Relaxed structures: ZrIrCoAl

Biaxial strain was applied to ZrIrCoAl in the (001) plane. Positive strain is tensile. The atoms and the rest of the lattice relaxed, so that the only stress is the imposed one.

ZrIrCoAl (F-43m), spin-polarized, relaxed in BEEF-vdW (VASP):
{"group": "F-43m", "cell": {"a": 6.258}, "sites": [["Al", "4b", 0, 0, 0.5], ["Co", "4c", 0.25, 0.25, 0.25], ["Ir", "4d", 0.25, 0.25, 0.75], ["Zr", "4a", 0, 0, 0]]}

ZrIrCoAl (F-43m), spin-polarized, relaxed in vdW-DF-cx (VASP):
{"group": "F-43m", "cell": {"a": 6.193}, "sites": [["Al", "4b", 0, 0, 0.5], ["Co", "4d", 0.25, 0.25, 0.75], ["Ir", "4c", 0.25, 0.25, 0.25], ["Zr", "4a", 0, 0, 0]]}

ZrIrCoAl (F-43m), spin-polarized, relaxed in HISS (our DFT code):
{"group": "F-43m", "cell": {"a": 6.237}, "sites": [["Al", "4b", 0, 0, 0.5], ["Co", "4d", 0.25, 0.25, 0.75], ["Ir", "4c", 0.25, 0.25, 0.25], ["Zr", "4a", 0, 0, 0]]}

ZrIrCoAl (F-43m), -1.2% biaxial strain in the (001) plane, spin-polarized, relaxed in r2SCAN (our DFT code):
{"group": "I-4m2", "cell": {"a": 4.351, "c": 6.309}, "sites": [["Al", "2b", 0, 0, 0.5], ["Co", "2c", 0, 0.5, 0.25], ["Ir", "2d", 0, 0.5, 0.75], ["Zr", "2a", 0, 0, 0]]}

ZrIrCoAl (F-43m), -1.2% biaxial strain in the (001) plane, spin-polarized, relaxed in PBEsol (our DFT code):
{"group": "I-4m2", "cell": {"a": 4.316, "c": 6.268}, "sites": [["Al", "2b", 0, 0, 0.5], ["Co", "2c", 0, 0.5, 0.25], ["Ir", "2d", 0, 0.5, 0.75], ["Zr", "2a", 0, 0, 0]]}

ZrIrCoAl (F-43m), -1.2% biaxial strain in the (001) plane, spin-polarized, relaxed in vdW-DF-cx (VASP):
{"group": "I-4m2", "cell": {"a": 4.326, "c": 6.285}, "sites": [["Al", "2b", 0, 0, 0.5], ["Co", "2c", 0, 0.5, 0.25], ["Ir", "2d", 0, 0.5, 0.75], ["Zr", "2a", 0, 0, 0]]}

ZrIrCoAl (F-43m), -1.2% biaxial strain in the (001) plane, spin-polarized, relaxed in HSE06 (our DFT code):
{"group": "I-4m2", "cell": {"a": 4.361, "c": 6.328}, "sites": [["Al", "2b", 0, 0, 0.5], ["Co", "2c", 0, 0.5, 0.25], ["Ir", "2d", 0, 0.5, 0.75], ["Zr", "2a", 0, 0, 0]]}

ZrIrCoAl (F-43m), +1.2% biaxial strain in the (001) plane, spin-polarized, relaxed in r2SCAN (our DFT code):
{"group": "I-4m2", "cell": {"a": 4.457, "c": 6.154}, "sites": [["Al", "2b", 0, 0, 0.5], ["Co", "2c", 0, 0.5, 0.25], ["Ir", "2d", 0, 0.5, 0.75], ["Zr", "2a", 0, 0, 0]]}

ZrIrCoAl (F-43m), +1.2% biaxial strain in the (001) plane, spin-polarized, relaxed in PBEsol (our DFT code):
{"group": "I-4m2", "cell": {"a": 4.421, "c": 6.094}, "sites": [["Al", "2b", 0, 0, 0.5], ["Co", "2c", 0, 0.5, 0.25], ["Ir", "2d", 0, 0.5, 0.75], ["Zr", "2a", 0, 0, 0]]}

ZrIrCoAl (F-43m), +1.2% biaxial strain in the (001) plane, spin-polarized, relaxed in vdW-DF-cx (VASP):
{"group": "I-4m2", "cell": {"a": 4.431, "c": 6.11}, "sites": [["Al", "2b", 0, 0, 0.5], ["Co", "2c", 0, 0.5, 0.25], ["Ir", "2d", 0, 0.5, 0.75], ["Zr", "2a", 0, 0, 0]]}

ZrIrCoAl (F-43m), +1.2% biaxial strain in the (001) plane, spin-polarized, relaxed in HSE06 (our DFT code):
{"group": "I-4m2", "cell": {"a": 4.467, "c": 6.167}, "sites": [["Al", "2b", 0, 0, 0.5], ["Co", "2c", 0, 0.5, 0.25], ["Ir", "2d", 0, 0.5, 0.75], ["Zr", "2a", 0, 0, 0]]}

ZrIrCoAl (F-43m), +2.4% biaxial strain in the (001) plane, spin-polarized, relaxed in r2SCAN (our DFT code):
{"group": "I-4m2", "cell": {"a": 4.51, "c": 6.085}, "sites": [["Al", "2b", 0, 0, 0.5], ["Co", "2d", 0, 0.5, 0.75], ["Ir", "2c", 0, 0.5, 0.25], ["Zr", "2a", 0, 0, 0]]}

ZrIrCoAl (F-43m), +2.4% biaxial strain in the (001) plane, spin-polarized, relaxed in PBEsol (our DFT code):
{"group": "I-4m2", "cell": {"a": 4.473, "c": 6.017}, "sites": [["Al", "2b", 0, 0, 0.5], ["Co", "2c", 0, 0.5, 0.25], ["Ir", "2d", 0, 0.5, 0.75], ["Zr", "2a", 0, 0, 0]]}

ZrIrCoAl (F-43m), +2.4% biaxial strain in the (001) plane, spin-polarized, relaxed in BEEF-vdW (VASP):
{"group": "I-4m2", "cell": {"a": 4.531, "c": 6.104}, "sites": [["Al", "2b", 0, 0, 0.5], ["Co", "2c", 0, 0.5, 0.25], ["Ir", "2d", 0, 0.5, 0.75], ["Zr", "2a", 0, 0, 0]]}

ZrIrCoAl (F-43m), +2.4% biaxial strain in the (001) plane, spin-polarized, relaxed in vdW-DF-cx (VASP):
{"group": "I-4m2", "cell": {"a": 4.484, "c": 6.033}, "sites": [["Al", "2b", 0, 0, 0.5], ["Co", "2c", 0, 0.5, 0.25], ["Ir", "2d", 0, 0.5, 0.75], ["Zr", "2a", 0, 0, 0]]}

ZrIrCoAl (F-43m), +2.4% biaxial strain in the (001) plane, spin-polarized, relaxed in HSE06 (our DFT code):
{"group": "I-4m2", "cell": {"a": 4.52, "c": 6.102}, "sites": [["Al", "2b", 0, 0, 0.5], ["Co", "2c", 0, 0.5, 0.25], ["Ir", "2d", 0, 0.5, 0.75], ["Zr", "2a", 0, 0, 0]]}

ZrIrCoAl (F-43m), +2.4% biaxial strain in the (001) plane, spin-polarized, relaxed in HISS (our DFT code):
{"group": "I-4m2", "cell": {"a": 4.516, "c": 6.1}, "sites": [["Al", "2b", 0, 0, 0.5], ["Co", "2c", 0, 0.5, 0.25], ["Ir", "2d", 0, 0.5, 0.75], ["Zr", "2a", 0, 0, 0]]}

ZrIrCoAl (F-43m), +2.4% biaxial strain in the (001) plane, other dimensions held, spin-polarized, relaxed in r2SCAN (our DFT code):
{"group": "I-4m2", "cell": {"a": 4.51, "c": 6.228}, "sites": [["Al", "2b", 0, 0, 0.5], ["Co", "2d", 0, 0.5, 0.75], ["Ir", "2c", 0, 0.5, 0.25], ["Zr", "2a", 0, 0, 0]]}

ZrIrCoAl (F-43m), +2.4% biaxial strain in the (001) plane, other dimensions held, spin-polarized, relaxed in PBEsol (our DFT code):
{"group": "I-4m2", "cell": {"a": 4.473, "c": 6.178}, "sites": [["Al", "2b", 0, 0, 0.5], ["Co", "2c", 0, 0.5, 0.25], ["Ir", "2d", 0, 0.5, 0.75], ["Zr", "2a", 0, 0, 0]]}

ZrIrCoAl (F-43m), +2.4% biaxial strain in the (001) plane, other dimensions held, spin-polarized, relaxed in vdW-DF-cx (VASP):
{"group": "I-4m2", "cell": {"a": 4.484, "c": 6.193}, "sites": [["Al", "2b", 0, 0, 0.5], ["Co", "2c", 0, 0.5, 0.25], ["Ir", "2d", 0, 0.5, 0.75], ["Zr", "2a", 0, 0, 0]]}

ZrIrCoAl (F-43m), +2.4% biaxial strain in the (001) plane, other dimensions held, spin-polarized, relaxed in HSE06 (our DFT code):
{"group": "I-4m2", "cell": {"a": 4.52, "c": 6.242}, "sites": [["Al", "2b", 0, 0, 0.5], ["Co", "2c", 0, 0.5, 0.25], ["Ir", "2d", 0, 0.5, 0.75], ["Zr", "2a", 0, 0, 0]]}
